Relaxed structures: Na2Ga2SeTe3

In Na2Ga2SeTe3, every Ga atom was replaced by Sc or In. Each began in the structure of Na2Ga2SeTe3, and the atoms and the lattice relaxed within its symmetry.

Na2Ga2SeTe3 (C2), relaxed in PBEsol (our DFT code):
{"group": "C2", "cell": {"a": 11.967, "b": 7.109, "c": 6.973, "beta": 123.05}, "sites": [["Ga", "4c", 0.1217, 0.4724, 0.38], ["Na", "4c", 0.1048, 0.0002, 0.8444], ["Se", "2b", 0, 0.2904, 0.5], ["Te", "2a", 0, 0.6673, 0], ["Te", "4c", 0.2485, 0.7241, 0.7005]]}

Na2Ga2SeTe3 (C2), relaxed in optPBE-vdW (VASP):
{"group": "C2", "cell": {"a": 12.406, "b": 7.134, "c": 7.002, "beta": 122.06}, "sites": [["Ga", "4c", 0.1219, 0.4721, 0.3803], ["Na", "4c", 0.1075, 0.9997, 0.8461], ["Se", "2b", 0, 0.2869, 0.5], ["Te", "2a", 0, 0.6718, 0], ["Te", "4c", 0.2487, 0.7243, 0.7047]]}

Na2Sc2SeTe3 (C2), relaxed in LDA (GPAW):
{"group": "C2", "cell": {"a": 11.362, "b": 7.337, "c": 7.316, "beta": 126.26}, "sites": [["Na", "4c", 0.1023, 0.9995, 0.8436], ["Sc", "4c", 0.1139, 0.4742, 0.3736], ["Se", "2b", 0, 0.2643, 0.5], ["Te", "2a", 0, 0.6921, 0], ["Te", "4c", 0.2479, 0.7237, 0.7194]]}

Na2In2SeTe3 (C2), relaxed in optPBE-vdW (VASP):
{"group": "C2", "cell": {"a": 13.527, "b": 7.185, "c": 7.058, "beta": 119.67}, "sites": [["In", "4c", 0.1229, 0.4721, 0.38], ["Na", "4c", 0.1115, 0.9985, 0.8473], ["Se", "2b", 0, 0.2665, 0.5], ["Te", "2a", 0, 0.6946, 0], ["Te", "4c", 0.2489, 0.7244, 0.7272]]}

Na2In2SeTe3 (C2), relaxed in LDA (GPAW):
{"group": "C2", "cell": {"a": 12.76, "b": 7.074, "c": 6.934, "beta": 120.87}, "sites": [["In", "4c", 0.1233, 0.4724, 0.38], ["Na", "4c", 0.1086, 0.9989, 0.8459], ["Se", "2b", 0, 0.2681, 0.5], ["Te", "2a", 0, 0.6917, 0], ["Te", "4c", 0.2483, 0.7243, 0.7254]]}

Na2In2SeTe3 (C2), relaxed in r2SCAN (our DFT code):
{"group": "C2", "cell": {"a": 13.276, "b": 7.16, "c": 7.039, "beta": 120.18}, "sites": [["In", "4c", 0.1224, 0.4722, 0.3799], ["Na", "4c", 0.1109, 0.9986, 0.8467], ["Se", "2b", 0, 0.2711, 0.5], ["Te", "2a", 0, 0.6899, 0], ["Te", "4c", 0.2492, 0.7242, 0.7222]]}

Na2Sc2SeTe3 (C2), held on the lattice of Na2Ga2SeTe3, relaxed in PBEsol (our DFT code):
{"group": "C2", "cell": {"a": 11.967, "b": 7.109, "c": 6.973, "beta": 123.05}, "sites": [["Na", "4c", 0.0994, 0.998, 0.8396], ["Sc", "4c", 0.1212, 0.4726, 0.3805], ["Se", "2b", 0, 0.266, 0.5], ["Te", "2a", 0, 0.6942, 0], ["Te", "4c", 0.2484, 0.7248, 0.7314]]}

Na2Sc2SeTe3 (C2), held on the lattice of Na2Ga2SeTe3, relaxed in optPBE-vdW (VASP):
{"group": "C2", "cell": {"a": 12.405, "b": 7.134, "c": 7.003, "beta": 122.06}, "sites": [["Na", "4c", 0.1057, 0.9977, 0.844], ["Sc", "4c", 0.1205, 0.4724, 0.3793], ["Se", "2b", 0, 0.2654, 0.5], ["Te", "2a", 0, 0.6965, 0], ["Te", "4c", 0.2491, 0.7245, 0.7298]]}

Na2Sc2SeTe3 (C2), held on the lattice of Na2Ga2SeTe3, relaxed in LDA (GPAW):
{"group": "C2", "cell": {"a": 11.807, "b": 7.009, "c": 6.877, "beta": 123.16}, "sites": [["Na", "4c", 0.0984, 0.9976, 0.8386], ["Sc", "4c", 0.1218, 0.4726, 0.381], ["Se", "2b", 0, 0.2646, 0.5], ["Te", "2a", 0, 0.6959, 0], ["Te", "4c", 0.2484, 0.725, 0.7343]]}

Na2Sc2SeTe3 (C2), held on the lattice of Na2Ga2SeTe3, relaxed in r2SCAN (our DFT code):
{"group": "C2", "cell": {"a": 12.209, "b": 7.087, "c": 6.959, "beta": 122.36}, "sites": [["Na", "4c", 0.103, 0.9977, 0.8411], ["Sc", "4c", 0.1208, 0.4725, 0.3798], ["Se", "2b", 0, 0.2656, 0.5], ["Te", "2a", 0, 0.6966, 0], ["Te", "4c", 0.2493, 0.7243, 0.7318]]}
